Relaxed structures: NaMnVF6

Biaxial strain was applied to NaMnVF6 in the (001) plane. Positive strain is tensile. The atoms and the rest of the lattice relaxed, so that the only stress is the imposed one.

NaMnVF6 (P42nm), spin-polarized, relaxed in PBEsol (GPAW):
{"group": "P4_2nm", "cell": {"a": 4.871, "c": 9.722}, "sites": [["F", "4c", 0.1796, 0.8204, 0.8224], ["F", "4c", 0.198, 0.802, 0.5197], ["F", "4c", 0.2177, 0.7823, 0.156], ["Mn", "2a", 0, 0, 0.0017], ["Na", "2a", 0, 0, 0.3326], ["V", "2a", 0, 0, 0.6657]]}

NaMnVF6 (P42nm), -0.5% biaxial strain in the (001) plane, spin-polarized, relaxed in r2SCAN (VASP):
{"group": "P4_2nm", "cell": {"a": 4.824, "c": 9.747}, "sites": [["F", "4c", 0.1821, 0.8179, 0.8222], ["F", "4c", 0.1968, 0.8032, 0.5184], ["F", "4c", 0.2174, 0.7826, 0.1579], ["Mn", "2a", 0, 0, 0.0003], ["Na", "2a", 0, 0, 0.333], ["V", "2a", 0, 0, 0.6661]]}

NaMnVF6 (P42nm), -0.5% biaxial strain in the (001) plane, spin-polarized, relaxed in PBEsol (GPAW):
{"group": "P4_2nm", "cell": {"a": 4.847, "c": 9.761}, "sites": [["F", "4c", 0.1798, 0.8202, 0.8223], ["F", "4c", 0.1976, 0.8024, 0.5196], ["F", "4c", 0.2169, 0.7831, 0.1562], ["Mn", "2a", 0, 0, 0.0012], ["Na", "2a", 0, 0, 0.3327], ["V", "2a", 0, 0, 0.6659]]}

NaMnVF6 (P42nm), +0.5% biaxial strain in the (001) plane, spin-polarized, relaxed in r2SCAN (VASP):
{"group": "P4_2nm", "cell": {"a": 4.872, "c": 9.668}, "sites": [["F", "4c", 0.1818, 0.8182, 0.8223], ["F", "4c", 0.1977, 0.8023, 0.5186], ["F", "4c", 0.2193, 0.7807, 0.1575], ["Mn", "2a", 0, 0, 0.0011], ["Na", "2a", 0, 0, 0.3326], ["V", "2a", 0, 0, 0.6657]]}

NaMnVF6 (P42nm), +0.5% biaxial strain in the (001) plane, spin-polarized, relaxed in PBEsol (GPAW):
{"group": "P4_2nm", "cell": {"a": 4.896, "c": 9.682}, "sites": [["F", "4c", 0.1793, 0.8207, 0.8224], ["F", "4c", 0.1984, 0.8016, 0.5199], ["F", "4c", 0.2187, 0.7813, 0.1557], ["Mn", "2a", 0, 0, 0.002], ["Na", "2a", 0, 0, 0.3325], ["V", "2a", 0, 0, 0.6655]]}

NaMnVF6 (P42nm), +1% biaxial strain in the (001) plane, spin-polarized, relaxed in r2SCAN (VASP):
{"group": "P4_2nm", "cell": {"a": 4.896, "c": 9.628}, "sites": [["F", "4c", 0.1815, 0.8185, 0.8224], ["F", "4c", 0.1981, 0.8019, 0.5187], ["F", "4c", 0.2202, 0.7798, 0.1573], ["Mn", "2a", 0, 0, 0.0017], ["Na", "2a", 0, 0, 0.3323], ["V", "2a", 0, 0, 0.6655]]}

NaMnVF6 (P42nm), +1% biaxial strain in the (001) plane, spin-polarized, relaxed in PBEsol (GPAW):
{"group": "P4_2nm", "cell": {"a": 4.92, "c": 9.644}, "sites": [["F", "4c", 0.179, 0.821, 0.8225], ["F", "4c", 0.1988, 0.8012, 0.5201], ["F", "4c", 0.2196, 0.7804, 0.1555], ["Mn", "2a", 0, 0, 0.0024], ["Na", "2a", 0, 0, 0.3324], ["V", "2a", 0, 0, 0.6653]]}

NaMnVF6 (P42nm), +1% biaxial strain in the (001) plane, other dimensions held, spin-polarized, relaxed in r2SCAN (VASP):
{"group": "P4_2nm", "cell": {"a": 4.896, "c": 9.708}, "sites": [["F", "4c", 0.1809, 0.8191, 0.8221], ["F", "4c", 0.1978, 0.8022, 0.5193], ["F", "4c", 0.2201, 0.7799, 0.1568], ["Mn", "2a", 0, 0, 0.0012], ["Na", "2a", 0, 0, 0.3328], ["V", "2a", 0, 0, 0.6657]]}

NaMnVF6 (P42nm), +1% biaxial strain in the (001) plane, other dimensions held, spin-polarized, relaxed in PBEsol (GPAW):
{"group": "P4_2nm", "cell": {"a": 4.92, "c": 9.721}, "sites": [["F", "4c", 0.1783, 0.8217, 0.8222], ["F", "4c", 0.1985, 0.8015, 0.5207], ["F", "4c", 0.2194, 0.7806, 0.1551], ["Mn", "2a", 0, 0, 0.0022], ["Na", "2a", 0, 0, 0.3325], ["V", "2a", 0, 0, 0.6655]]}
